Relaxed structures: LiCoSc2

One point defect at a time was put into LiCoSc2: Sc-on-Li antisite; Sc vacancy; Li-on-Sc antisite. The perfect cell has 32 atoms. Its lattice was held, and the atoms relaxed.

LiCoSc2 (Fm-3m), relaxed in r2SCAN:
{"group": "Fm-3m", "cell": {"a": 6.414}, "sites": [["Co", "4a", 0, 0, 0], ["Li", "4b", 0, 0, 0.5], ["Sc", "8c", 0.25, 0.25, 0.25]]}

LiCoSc2 (Fm-3m), relaxed in r2SCAN+rVV10:
{"group": "Fm-3m", "cell": {"a": 6.394}, "sites": [["Co", "4a", 0, 0, 0], ["Li", "4b", 0, 0, 0.5], ["Sc", "8c", 0.25, 0.25, 0.25]]}

A neutral Sc-on-Li antisite in LiCoSc2 (Fm-3m), 32-atom cell, relaxed in r2SCAN:
{"group": "Fm-3m", "cell": {"a": 12.828}, "sites": [["Co", "8c", 0.25, 0.25, 0.25], ["Co", "24e", 0, 0, 0.2547], ["Li", "4a", 0, 0, 0], ["Li", "24d", 0, 0.25, 0.25], ["Sc", "4b", 0, 0, 0.5], ["Sc", "32f", 0.1234, 0.1234, 0.1234], ["Sc", "32f", 0.1294, 0.1294, 0.3706]]}

A neutral Sc-on-Li antisite in LiCoSc2 (Fm-3m), 32-atom cell, relaxed in PBEsol:
{"group": "Fm-3m", "cell": {"a": 12.697}, "sites": [["Co", "8c", 0.25, 0.25, 0.25], ["Co", "24e", 0, 0, 0.255], ["Li", "4a", 0, 0, 0], ["Li", "24d", 0, 0.25, 0.25], ["Sc", "4b", 0, 0, 0.5], ["Sc", "32f", 0.1236, 0.1236, 0.1236], ["Sc", "32f", 0.1293, 0.1293, 0.3707]]}

A neutral Sc-on-Li antisite in LiCoSc2 (Fm-3m), 32-atom cell, relaxed in r2SCAN+rVV10:
{"group": "Fm-3m", "cell": {"a": 12.788}, "sites": [["Co", "8c", 0.25, 0.25, 0.25], ["Co", "24e", 0, 0, 0.2548], ["Li", "4a", 0, 0, 0], ["Li", "24d", 0, 0.25, 0.25], ["Sc", "4b", 0, 0, 0.5], ["Sc", "32f", 0.1233, 0.1233, 0.1233], ["Sc", "32f", 0.1293, 0.1293, 0.3707]]}

A neutral Sc vacancy in LiCoSc2 (Fm-3m), 32-atom cell, relaxed in r2SCAN:
{"group": "F-43m", "cell": {"a": 12.828}, "sites": [["Co", "16e", 0.1222, 0.1222, 0.6222], ["Co", "16e", 0.1302, 0.1302, 0.1302], ["Li", "16e", 0.081, 0.081, 0.919], ["Li", "16e", 0.1279, 0.1279, 0.3721], ["Sc", "4b", 0, 0, 0.5], ["Sc", "4c", 0.25, 0.25, 0.25], ["Sc", "4d", 0.25, 0.25, 0.75], ["Sc", "24f", 0, 0, 0.2576], ["Sc", "24g", 0.0064, 0.25, 0.75]]}

A neutral Sc vacancy in LiCoSc2 (Fm-3m), 32-atom cell, relaxed in PBEsol:
{"group": "F-43m", "cell": {"a": 12.697}, "sites": [["Co", "16e", 0.1221, 0.1221, 0.6221], ["Co", "16e", 0.1303, 0.1303, 0.1303], ["Li", "16e", 0.08, 0.08, 0.92], ["Li", "16e", 0.1279, 0.1279, 0.3721], ["Sc", "4b", 0, 0, 0.5], ["Sc", "4c", 0.25, 0.25, 0.25], ["Sc", "4d", 0.25, 0.25, 0.75], ["Sc", "24f", 0, 0, 0.257], ["Sc", "24g", 0.006, 0.25, 0.75]]}

A neutral Sc vacancy in LiCoSc2 (Fm-3m), 32-atom cell, relaxed in r2SCAN+rVV10:
{"group": "F-43m", "cell": {"a": 12.788}, "sites": [["Co", "16e", 0.1223, 0.1223, 0.6223], ["Co", "16e", 0.1301, 0.1301, 0.1301], ["Li", "16e", 0.0811, 0.0811, 0.9189], ["Li", "16e", 0.1278, 0.1278, 0.3722], ["Sc", "4b", 0, 0, 0.5], ["Sc", "4c", 0.25, 0.25, 0.25], ["Sc", "4d", 0.25, 0.25, 0.75], ["Sc", "24f", 0, 0, 0.2575], ["Sc", "24g", 0.0066, 0.25, 0.75]]}

A neutral Li-on-Sc antisite in LiCoSc2 (Fm-3m), 32-atom cell, relaxed in r2SCAN:
{"group": "F-43m", "cell": {"a": 12.828}, "sites": [["Co", "16e", 0.1244, 0.1244, 0.6244], ["Co", "16e", 0.1286, 0.1286, 0.1286], ["Li", "4a", 0, 0, 0], ["Li", "16e", 0.1199, 0.1199, 0.8801], ["Li", "16e", 0.1247, 0.1247, 0.3753], ["Sc", "4b", 0, 0, 0.5], ["Sc", "4c", 0.25, 0.25, 0.25], ["Sc", "4d", 0.25, 0.25, 0.75], ["Sc", "24f", 0, 0, 0.2486], ["Sc", "24g", 0.0007, 0.25, 0.25]]}

A neutral Li-on-Sc antisite in LiCoSc2 (Fm-3m), 32-atom cell, relaxed in PBEsol:
{"group": "F-43m", "cell": {"a": 12.697}, "sites": [["Co", "16e", 0.1243, 0.1243, 0.6243], ["Co", "16e", 0.129, 0.129, 0.129], ["Li", "4a", 0, 0, 0], ["Li", "16e", 0.1196, 0.1196, 0.8804], ["Li", "16e", 0.1248, 0.1248, 0.3752], ["Sc", "4b", 0, 0, 0.5], ["Sc", "4c", 0.25, 0.25, 0.25], ["Sc", "4d", 0.25, 0.25, 0.75], ["Sc", "24f", 0, 0, 0.2485], ["Sc", "24g", 0.0006, 0.25, 0.25]]}

A neutral Li-on-Sc antisite in LiCoSc2 (Fm-3m), 32-atom cell, relaxed in r2SCAN+rVV10:
{"group": "F-43m", "cell": {"a": 12.788}, "sites": [["Co", "16e", 0.1244, 0.1244, 0.6244], ["Co", "16e", 0.1285, 0.1285, 0.1285], ["Li", "4a", 0, 0, 0], ["Li", "16e", 0.1198, 0.1198, 0.8802], ["Li", "16e", 0.1247, 0.1247, 0.3753], ["Sc", "4b", 0, 0, 0.5], ["Sc", "4c", 0.25, 0.25, 0.25], ["Sc", "4d", 0.25, 0.25, 0.75], ["Sc", "24f", 0, 0, 0.2484], ["Sc", "24g", 0.0006, 0.25, 0.25]]}
